Mn4Ru2AlGa5 (I4mm)

This crystal was modelled from Mn2FeAl3 (P4/mmm) by replacing Fe by Ru, then replacing 83.3% of the Al by Ga in an ordered pattern.

Method
We optimised the atoms and lattice with plane-wave r2SCAN, keeping the symmetry. For comparison we relaxed it with PBEsol and the machine-learned potential PET-OMat-S.

Computing times, on virtual CPUs of a shared AMD EPYC server
Method | k-points | One run
r2SCAN | 7×7×7 | 3.7 min on 1 CPU
PBEsol | 7×7×7 | 2.4 min on 1 CPU
PET-OMat-S | n/a | under 1 s on 1 CPU
PBEsol+DMFT (w2dynamics) | 8×8×8 | not given
One run is the wall time to compute the 12-atom cell from scratch, at fixed geometry with those k-points, plus any analysis of its bands, orbitals and charges, which differs between methods. DMFT's k-points and times are for primitive cells, which can have fewer atoms, and one run covers its bands and all the iterations of its loop.

A machine-learned potential finds that this structure, once disturbed, distorts and gains at least 5 meV per atom. r2SCAN tends to overstate a metal's moments. The formation energy's elemental references include antiferromagnetic fcc Mn. Bulk Mn4Ru2AlGa5 was computed with parallel spins. At its relaxed geometry under PBEsol, the lower of two antiparallel starts ends about 15 meV per magnetic atom lower, so the moment, gap and stability given are not the ground state's. That test may not hold for r2SCAN, which finds much larger moments.

Properties
Method | Formation energy (eV/atom) | Spin moment per atom (μB) | Volume per atom (Å³) | Bulk modulus (GPa)
r2SCAN | −0.272 | 1.17 | 14.12 | n/a
PBEsol | −0.194 | 0.69 | 12.80 | 171
PET-OMat-S | −0.199 | n/a | 13.72 | n/a

It has no band gap in r2SCAN. Dynamical mean-field theory (PBEsol+DMFT in w2dynamics; U = 6 eV and J = 0.76 eV on Mn d; U = 4.7 eV and J = 0.62 eV on Ru d) describes the paramagnet at 600 K. Such results depend on U and J. The paramagnet is a bad metal, in which d electrons of Mn scatter too strongly to form quasiparticles, so it has no mass enhancement. It has unscreened d moments of up to 3.0 μB.

Stability
At 0 K, r2SCAN finds no imaginary vibration at the zone centre, though PET-OMat-S finds it unstable, with imaginary vibration at the zone centre (down to 41i cm⁻¹).

Structure
The crystal is tetragonal (I4mm). Its primitive cell in extended XYZ format, in Å:
12
Lattice="0 0 4.2752 0 -4.2752 0 9.2679 2.1376 -2.1376" pbc="T T T"
Ga 4.63 -2.138 0
Ga 4.651 0 2.138
Ga 1.415 -2.138 0
Ga 1.42 0 2.138
Ga 7.83 -2.138 0
Al 7.89 0 2.138
Mn 3.021 0 0
Mn 3.021 -2.138 2.138
Mn 6.234 0 0
Mn 6.234 -2.138 2.138
Ru 9.264 -2.138 2.138
Ru 9.264 0 0